Computed properties of Hf2CP (P-3m1)

Hf2CP was modelled from Hf2CN (P-3m1; itself made from HfN by substitution) by replacing N by P.

Structure relaxed by PBEsol in a DFT program. Relaxed separately: the machine-learned potential SevenNet-0.

Computing times, on virtual CPUs of a shared Intel Xeon (Granite Rapids) server
Method | k-points | One run
PBEsol | 14×14×7 | 33 s on 1 CPU
r2SCAN | 14×14×7 | 53 s on 1 CPU
SevenNet-0 | n/a | under 1 s on 1 CPU
One run is the wall time to compute the 4-atom cell from scratch, at fixed geometry with those k-points, plus any analysis of its bands, orbitals and charges, which differs between methods.

The formation energy's elemental references include diamond-cubic C and orthorhombic P. The plasma energy is the unscreened one, from the bands' slopes on the Fermi surface, which was sampled on a fine grid of its own, and not on the k-mesh. It is not the plasmon's energy, which is shifted by transitions between bands. Among metals that have been measured, Drude fits to optical data mostly come within 10% of such values for simple and noble metals. They are up to about 40% lower for transition metals and their compounds, and lower still for strongly correlated ones. The mean over directions is a root mean square. Spin-orbit coupling can matter with Hf: in tests on metals with 5d elements, it lowered the plasma energy by 5% typically and 17% at most. The resistivity is only the part that phonons cause in a perfect, ordered crystal, by the Boltzmann equation with harmonic phonons and no thermal expansion. In tests, half of 39 compounds measured 1.2 to 2 times PBEsol's, in part from their defects. A third measured more, carbides often several times as much, and a few somewhat less. Spin-orbit coupling is left out, and can matter with Hf: in tests with Ta, W, Re, Ir and Pt, leaving it out put the resistivity 4 to 36% low. With a mean free path under about 3 nm a real metal's resistivity begins to saturate. That is left out, and may be why PBEsol puts titanium's and vanadium's about 25% high. The mean over directions is the inverse of the mean conductivity, and is near a polycrystal's value.

The crystal is trigonal (P-3m1). Its primitive cell in extended XYZ format, in Å:
4
Lattice="3.3648 0 0 -1.6824 2.914 0 0 0 6.039" pbc="T T T"
C 0 0 0
P 0 0 3.019
Hf 1.682 0.971 4.781
Hf 0 1.943 1.258

Formation energy (eV/atom): PBEsol gives −0.972, SevenNet-0 gives −1.063
Volume per atom (Å³): PBEsol gives 14.80, SevenNet-0 gives 15.27
Resistivity from phonons at 300 K (mean over directions), in μΩ cm: PBEsol gives 84.0
Drude plasma energy (mean over directions), in eV: PBEsol gives 3.67

It has no band gap in PBEsol, and the states at the Fermi level are mainly Hf d.

At 0 K, PBEsol finds no imaginary vibration in a supercell of 72 atoms.